Relaxed structures: KNa3Ga6

Hydrostatic pressure was applied to KNa3Ga6. The atoms and the lattice relaxed at each pressure.

KNa3Ga6 (I4mm), unstable to distortion according to a learned potential, relaxed in r2SCAN:
{"group": "I4mm", "cell": {"a": 5.96, "c": 13.647}, "sites": [["Ga", "2a", 0, 0, 0.1504], ["Ga", "2a", 0, 0, 0.851], ["Ga", "8d", 0, 0.2966, 0.9997], ["K", "2a", 0, 0, 0.6066], ["Na", "2a", 0, 0, 0.3793], ["Na", "4b", 0, 0.5, 0.2569]]}

KNa3Ga6 (I4mm), at 1.5 GPa, relaxed in r2SCAN:
{"group": "I4mm", "cell": {"a": 5.895, "c": 13.337}, "sites": [["Ga", "2a", 0, 0, 0.1532], ["Ga", "2a", 0, 0, 0.849], ["Ga", "8d", 0, 0.2971, 0.0001], ["K", "2a", 0, 0, 0.6054], ["Na", "2a", 0, 0, 0.3804], ["Na", "4b", 0, 0.5, 0.2559]]}

KNa3Ga6 (I4mm), at 1.5 GPa, relaxed in LDA:
{"group": "I4mm", "cell": {"a": 5.803, "c": 13.024}, "sites": [["Ga", "2a", 0, 0, 0.1556], ["Ga", "2a", 0, 0, 0.847], ["Ga", "8d", 0, 0.2976, 0.0006], ["K", "2a", 0, 0, 0.6044], ["Na", "2a", 0, 0, 0.3795], ["Na", "4b", 0, 0.5, 0.2556]]}

KNa3Ga6 (I4mm), at 3 GPa, relaxed in r2SCAN:
{"group": "I4mm", "cell": {"a": 5.839, "c": 13.095}, "sites": [["Ga", "2a", 0, 0, 0.1553], ["Ga", "2a", 0, 0, 0.8472], ["Ga", "8d", 0, 0.2974, 0.0002], ["K", "2a", 0, 0, 0.6045], ["Na", "2a", 0, 0, 0.3815], ["Na", "4b", 0, 0.5, 0.2553]]}

KNa3Ga6 (I4mm), at 3 GPa, relaxed in LDA:
{"group": "I4mm", "cell": {"a": 5.752, "c": 12.798}, "sites": [["Ga", "2a", 0, 0, 0.1576], ["Ga", "2a", 0, 0, 0.8452], ["Ga", "8d", 0, 0.2978, 0.0007], ["K", "2a", 0, 0, 0.6033], ["Na", "2a", 0, 0, 0.3808], ["Na", "4b", 0, 0.5, 0.2551]]}

KNa3Ga6 (I4mm), at 4.5 GPa, relaxed in r2SCAN:
{"group": "I4mm", "cell": {"a": 5.791, "c": 12.892}, "sites": [["Ga", "2a", 0, 0, 0.1571], ["Ga", "2a", 0, 0, 0.8458], ["Ga", "8d", 0, 0.2976, 0.0003], ["K", "2a", 0, 0, 0.6035], ["Na", "2a", 0, 0, 0.3825], ["Na", "4b", 0, 0.5, 0.2549]]}

KNa3Ga6 (I4mm), at 4.5 GPa, relaxed in LDA:
{"group": "I4mm", "cell": {"a": 5.706, "c": 12.609}, "sites": [["Ga", "2a", 0, 0, 0.1593], ["Ga", "2a", 0, 0, 0.8437], ["Ga", "8d", 0, 0.2981, 0.0008], ["K", "2a", 0, 0, 0.6024], ["Na", "2a", 0, 0, 0.382], ["Na", "4b", 0, 0.5, 0.2547]]}
